Relaxed structures: VOCl

Biaxial strain was applied to a sheet of VOCl in its plane. Positive strain is tensile. Only the atoms relaxed in the strained cells.

A sheet of VOCl, +1.2% biaxial strain in its plane, spin-polarized, relaxed in r2SCAN (VASP):
6
Lattice="3.3682 0 0 0 3.8062 0 0 0 18.1396" pbc="T T F"
Cl 1.684 1.903 6.485
V 0 1.903 8.17
O 0 0 8.715
O 1.684 1.903 9.425
V 1.684 0 9.97
Cl 0 0 11.654

A sheet of VOCl, +1.2% biaxial strain in its plane, spin-polarized, relaxed in PBEsol (GPAW):
6
Lattice="3.3229 0 0 0 3.8947 0 0 0 18.1396" pbc="T T F"
Cl 1.661 1.947 6.617
V 0 1.947 8.281
O 0 0 8.614
O 1.661 1.947 9.526
V 1.661 0 9.859
Cl 0 0 11.523

A sheet of VOCl, +1.2% biaxial strain in its plane, spin-polarized, relaxed in LDA (SIESTA):
6
Lattice="3.2623 0 0 0 3.8525 0 0 0 18.1396" pbc="T T F"
Cl 1.631 1.926 6.612
V 0 1.926 8.279
O 0 0 8.632
O 1.631 1.926 9.508
V 1.631 0 9.861
Cl 0 0 11.527

A sheet of VOCl, +2.4% biaxial strain in its plane, spin-polarized, relaxed in r2SCAN (VASP):
6
Lattice="3.4081 0 0 0 3.8514 0 0 0 18.1396" pbc="T T F"
Cl 1.704 1.926 6.518
V 0 1.926 8.192
O 0 0 8.707
O 1.704 1.926 9.432
V 1.704 0 9.948
Cl 0 0 11.622

A sheet of VOCl, +2.4% biaxial strain in its plane, spin-polarized, relaxed in PBEsol (GPAW):
6
Lattice="3.3623 0 0 0 3.9409 0 0 0 18.1396" pbc="T T F"
Cl 1.681 1.97 6.647
V 0 1.97 8.303
O 0 0 8.615
O 1.681 1.97 9.525
V 1.681 0 9.837
Cl 0 0 11.493

A sheet of VOCl, +2.4% biaxial strain in its plane, spin-polarized, relaxed in LDA (SIESTA):
6
Lattice="3.301 0 0 0 3.8981 0 0 0 18.1396" pbc="T T F"
Cl 1.651 1.949 6.645
V 0 1.949 8.303
O 0 0 8.632
O 1.651 1.949 9.508
V 1.651 0 9.837
Cl 0 0 11.495

A sheet of VOCl, +4.8% biaxial strain in its plane, spin-polarized, relaxed in r2SCAN (VASP):
6
Lattice="3.488 0 0 0 3.9416 0 0 0 18.1396" pbc="T T F"
Cl 1.744 1.971 6.581
V 0 1.971 8.236
O 0 0 8.689
O 1.744 1.971 9.451
V 1.744 0 9.904
Cl 0 0 11.558

A sheet of VOCl, +4.8% biaxial strain in its plane, spin-polarized, relaxed in PBEsol (GPAW):
6
Lattice="3.4411 0 0 0 4.0333 0 0 0 18.1396" pbc="T T F"
Cl 1.721 2.017 6.697
V 0 2.017 8.339
O 0 0 8.621
O 1.721 2.017 9.519
V 1.721 0 9.801
Cl 0 0 11.442

A sheet of VOCl, +4.8% biaxial strain in its plane, spin-polarized, relaxed in LDA (SIESTA):
6
Lattice="3.3784 0 0 0 3.9895 0 0 0 18.1396" pbc="T T F"
Cl 1.689 1.995 6.699
V 0 1.995 8.343
O 0 0 8.636
O 1.689 1.995 9.504
V 1.689 0 9.797
Cl 0 0 11.44
